Relaxed structures: Hf3ZrN4

One point defect at a time was put into Hf3ZrN4: N vacancy (next to 2 Hf and 4 Zr); N vacancy (next to 5 Hf and 1 Zr); Zr-on-Hf antisite (site 2 of 2). The perfect cell has 32 atoms. Its lattice was held, and the atoms relaxed.

Hf3ZrN4 (P4/mmm), relaxed in r2SCAN (VASP):
{"group": "P4/mmm", "cell": {"a": 3.201, "c": 9.075}, "sites": [["Hf", "1d", 0.5, 0.5, 0.5], ["Hf", "2g", 0, 0, 0.2483], ["N", "1a", 0, 0, 0], ["N", "1b", 0, 0, 0.5], ["N", "2h", 0.5, 0.5, 0.2541], ["Zr", "1c", 0.5, 0.5, 0]]}

A neutral N vacancy (next to 2 Hf and 4 Zr) in Hf3ZrN4 (P4/mmm), 32-atom cell, relaxed in r2SCAN (VASP):
{"group": "I4/mmm", "cell": {"a": 6.403, "c": 18.15}, "sites": [["Hf", "4e", 0, 0, 0.1261], ["Hf", "4e", 0, 0, 0.3768], ["Hf", "8f", 0.25, 0.25, 0.25], ["Hf", "8g", 0, 0.5, 0.121], ["N", "2b", 0, 0, 0.5], ["N", "4c", 0, 0.5, 0], ["N", "4d", 0, 0.5, 0.25], ["N", "4e", 0, 0, 0.2504], ["N", "16m", 0.2476, 0.2476, 0.3716], ["Zr", "8h", 0.2479, 0.2479, 0]]}

A neutral N vacancy (next to 2 Hf and 4 Zr) in Hf3ZrN4 (P4/mmm), 32-atom cell, relaxed in PBEsol (VASP):
{"group": "I4/mmm", "cell": {"a": 6.369, "c": 18.046}, "sites": [["Hf", "4e", 0, 0, 0.1275], ["Hf", "4e", 0, 0, 0.3759], ["Hf", "8f", 0.25, 0.25, 0.25], ["Hf", "8g", 0, 0.5, 0.122], ["N", "2b", 0, 0, 0.5], ["N", "4c", 0, 0.5, 0], ["N", "4d", 0, 0.5, 0.25], ["N", "4e", 0, 0, 0.2502], ["N", "16m", 0.2488, 0.2488, 0.3726], ["Zr", "8h", 0.2489, 0.2489, 0.5]]}

A neutral N vacancy (next to 5 Hf and 1 Zr) in Hf3ZrN4 (P4/mmm), 32-atom cell, relaxed in r2SCAN (VASP):
{"group": "I4mm", "cell": {"a": 6.403, "c": 18.15}, "sites": [["Hf", "2a", 0, 0, 0.4984], ["Hf", "2a", 0, 0, 0.9987], ["Hf", "4b", 0, 0.5, 0.4973], ["Hf", "8c", 0.2497, 0.2497, 0.6254], ["Hf", "8c", 0.2499, 0.2499, 0.3748], ["N", "2a", 0, 0, 0.1237], ["N", "2a", 0, 0, 0.6231], ["N", "2a", 0, 0, 0.8769], ["N", "4b", 0, 0.5, 0.1229], ["N", "4b", 0, 0.5, 0.3768], ["N", "8c", 0.2473, 0.2473, 0.0018], ["N", "8c", 0.2479, 0.2479, 0.7484], ["Zr", "2a", 0, 0, 0.2504], ["Zr", "2a", 0, 0, 0.7517], ["Zr", "4b", 0, 0.5, 0.2528]]}

A neutral N vacancy (next to 5 Hf and 1 Zr) in Hf3ZrN4 (P4/mmm), 32-atom cell, relaxed in PBEsol (VASP):
{"group": "I4mm", "cell": {"a": 6.369, "c": 18.046}, "sites": [["Hf", "2a", 0, 0, 0.5002], ["Hf", "2a", 0, 0, 0.9995], ["Hf", "4b", 0, 0.5, 0.498], ["Hf", "8c", 0.2473, 0.2473, 0.8747], ["Hf", "8c", 0.2499, 0.2499, 0.6253], ["N", "2a", 0, 0, 0.1239], ["N", "2a", 0, 0, 0.6232], ["N", "2a", 0, 0, 0.8764], ["N", "4b", 0, 0.5, 0.1232], ["N", "4b", 0, 0.5, 0.3764], ["N", "8c", 0.2486, 0.2486, 0.001], ["N", "8c", 0.2489, 0.2489, 0.7493], ["Zr", "2a", 0, 0, 0.2488], ["Zr", "2a", 0, 0, 0.7506], ["Zr", "4b", 0, 0.5, 0.252]]}

A neutral Zr-on-Hf antisite (site 2 of 2) in Hf3ZrN4 (P4/mmm), 32-atom cell, relaxed in r2SCAN (VASP):
{"group": "I4/mmm", "cell": {"a": 6.403, "c": 18.15}, "sites": [["Hf", "2a", 0, 0, 0], ["Hf", "4c", 0, 0.5, 0], ["Hf", "16m", 0.2488, 0.2488, 0.3744], ["N", "4e", 0, 0, 0.1228], ["N", "4e", 0, 0, 0.3746], ["N", "8f", 0.25, 0.25, 0.25], ["N", "8g", 0, 0.5, 0.1229], ["N", "8h", 0.2455, 0.2455, 0], ["Zr", "2b", 0, 0, 0.5], ["Zr", "4d", 0, 0.5, 0.25], ["Zr", "4e", 0, 0, 0.2498]]}

A neutral Zr-on-Hf antisite (site 2 of 2) in Hf3ZrN4 (P4/mmm), 32-atom cell, relaxed in PBEsol (VASP):
{"group": "I4/mmm", "cell": {"a": 6.369, "c": 18.046}, "sites": [["Hf", "2a", 0, 0, 0], ["Hf", "4c", 0, 0.5, 0], ["Hf", "16m", 0.2493, 0.2493, 0.3746], ["N", "4e", 0, 0, 0.1233], ["N", "4e", 0, 0, 0.3747], ["N", "8f", 0.25, 0.25, 0.25], ["N", "8g", 0, 0.5, 0.1233], ["N", "8h", 0.2465, 0.2465, 0], ["Zr", "2b", 0, 0, 0.5], ["Zr", "4d", 0, 0.5, 0.25], ["Zr", "4e", 0, 0, 0.2497]]}
